Relaxed structures: MgCd2ZnTe4

Biaxial strain was applied to MgCd2ZnTe4 in the (001) plane. Positive strain is tensile. Indices refer to the conventional cell of the ordered crystal (Cm). The atoms and the rest of the lattice relaxed, so that the only stress is the imposed one.

MgCd2ZnTe4 (Cm), -2% biaxial strain in the (001) plane, relaxed in PBE (Quantum ESPRESSO):
{"group": "Cm", "cell": {"a": 14.897, "b": 4.489, "c": 8.101, "beta": 98.72}, "sites": [["Cd", "2a", 0.0026, 0.5, 0.5057], ["Cd", "2a", 0.4989, 0.5, 0.9984], ["Mg", "2a", 0.2477, 0.5, 0.2499], ["Te", "2a", 0.1915, 0, 0.0516], ["Te", "2a", 0.1952, 0.5, 0.5743], ["Te", "2a", 0.429, 0, 0.8083], ["Te", "2a", 0.4367, 0.5, 0.3117], ["Zn", "2a", 0.2484, 0, 0.7501]]}

MgCd2ZnTe4 (Cm), -1% biaxial strain in the (001) plane, relaxed in PBE (Quantum ESPRESSO):
{"group": "Cm", "cell": {"a": 15.049, "b": 4.535, "c": 8.031, "beta": 99.3}, "sites": [["Cd", "2a", 0.003, 0.5, 0.5052], ["Cd", "2a", 0.4991, 0.5, 0.9977], ["Mg", "2a", 0.2483, 0.5, 0.2495], ["Te", "2a", 0.191, 0, 0.0522], ["Te", "2a", 0.1947, 0.5, 0.5746], ["Te", "2a", 0.4287, 0, 0.8086], ["Te", "2a", 0.4365, 0.5, 0.3122], ["Zn", "2a", 0.2487, 0, 0.7502]]}

MgCd2ZnTe4 (Cm), +1% biaxial strain in the (001) plane, relaxed in PBE (Quantum ESPRESSO):
{"group": "Cm", "cell": {"a": 15.353, "b": 4.626, "c": 7.896, "beta": 100.57}, "sites": [["Cd", "2a", 0.0037, 0.5, 0.5045], ["Cd", "2a", 0.4995, 0.5, 0.9958], ["Mg", "2a", 0.2496, 0.5, 0.249], ["Te", "2a", 0.19, 0, 0.0533], ["Te", "2a", 0.1939, 0.5, 0.575], ["Te", "2a", 0.4279, 0, 0.809], ["Te", "2a", 0.4364, 0.5, 0.3131], ["Zn", "2a", 0.2491, 0, 0.7502]]}

MgCd2ZnTe4 (Cm), +2% biaxial strain in the (001) plane, relaxed in PBE (Quantum ESPRESSO):
{"group": "Cm", "cell": {"a": 15.505, "b": 4.672, "c": 7.825, "beta": 101.28}, "sites": [["Cd", "2a", 0.0003, 0, 0.005], ["Cd", "2a", 0.4961, 0, 0.4959], ["Mg", "2a", 0.2499, 0, 0.7512], ["Te", "2a", 0.0637, 0, 0.6866], ["Te", "2a", 0.0725, 0.5, 0.1908], ["Te", "2a", 0.3065, 0, 0.4248], ["Te", "2a", 0.3103, 0.5, 0.946], ["Zn", "2a", 0.2508, 0.5, 0.2496]]}

MgCd2ZnTe4 (Cm), +2% biaxial strain in the (001) plane, other dimensions held, relaxed in PBE (Quantum ESPRESSO):
{"group": "Cm", "cell": {"a": 15.505, "b": 4.672, "c": 7.965, "beta": 100.12}, "sites": [["Cd", "2a", 0.0009, 0, 0.0046], ["Cd", "2a", 0.4963, 0, 0.496], ["Mg", "2a", 0.2502, 0, 0.7515], ["Te", "2a", 0.0634, 0, 0.6864], ["Te", "2a", 0.072, 0.5, 0.1907], ["Te", "2a", 0.3063, 0, 0.4248], ["Te", "2a", 0.3104, 0.5, 0.9465], ["Zn", "2a", 0.2506, 0.5, 0.2494]]}
